Tetragonal Sc3Ni2Al from first principles

This crystal was modelled from Sc3Cu2Zn (P4/mmm) by replacing Zn by Hg, then replacing Cu by Ni, then replacing Hg by Al.

We optimised the atoms and lattice with plane-wave r2SCAN in our DFT code, keeping the symmetry. For comparison we relaxed it with the hybrid HSE06 (our DFT code), PBEsol (our DFT code) and the machine-learned potential PET-OMat-S.

Computing times, on virtual CPUs of a shared AMD EPYC server
Method | k-points | One run
r2SCAN (our DFT code) | 12×12×4 | 40 s on 1 CPU
r2SCAN (VASP) | 12×12×4 | not given
PBEsol (our DFT code) | 12×12×4 | 29 s on 1 CPU
LAK (VASP) | 12×12×4 | not given
HSE06 (our DFT code) | 10×10×3 | 36 s on 4 CPUs
PET-OMat-S | n/a | under 1 s on 1 CPU
PBEsol+DMFT (w2dynamics) | 14×14×4 | not given
One run is the wall time to compute the 6-atom cell from scratch, at fixed geometry with those k-points, plus any analysis of its bands, orbitals and charges, which differs between methods. DMFT's k-points and times are for primitive cells, which can have fewer atoms, and one run covers its bands and all the iterations of its loop.

r2SCAN: This metal's shear constants change too much with the k-mesh or smearing to give. The properties listed below are for a state with no moment on Ni. HSE06 tends to make a metal's bands too wide and its moments too large, so a GGA is often nearer to measurement. The density of states is a broadened average over interpolated bands, and can be 20% or more from the value at the Fermi level itself.

The crystal is tetragonal (P4/mmm). Its primitive cell in POSCAR format:
Sc3Ni2Al
1.0
3.1834 0 0
0 3.1834 0
0 0 10.0119
Sc Ni Al
3 2 1
Direct
0 0 0
0 0 0.3081
0 0 0.6919
0.5 0.5 0.1601
0.5 0.5 0.8399
0.5 0.5 0.5

At 0 K, PBEsol finds no imaginary vibration at the zone centre.

Property | r2SCAN | HSE06 | PBEsol | PET-OMat-S
Formation energy (eV/atom) | −0.491 | −0.511 | −0.490 | −0.491
Volume per atom (Å³) | 16.91 | 17.00 | 16.52 | 17.10
Bulk modulus (GPa) | 99 | 100 | 101 | 93
Density of states at E_F (states/eV per atom) | 0.62 | 0.45 | 0.68 | n/a
Shear modulus (GPa) | n/a | 58 | n/a | 45
Debye temperature from elasticity (K) | n/a | 458 | n/a | 409
Highest phonon at Γ (cm⁻¹) | n/a | 314 | 302 | 286

It has no band gap in r2SCAN, and the states at the Fermi level are mainly Sc d and Ni d. It has none in HSE06 either. Dynamical mean-field theory (PBEsol+DMFT in w2dynamics; U = 8.5 eV and J = 0.93 eV on Ni d) describes the paramagnet at 600 K. Such results depend on U and J. The paramagnet is a Fermi liquid. It has a mass enhancement of 1.1 and no large unscreened d moment.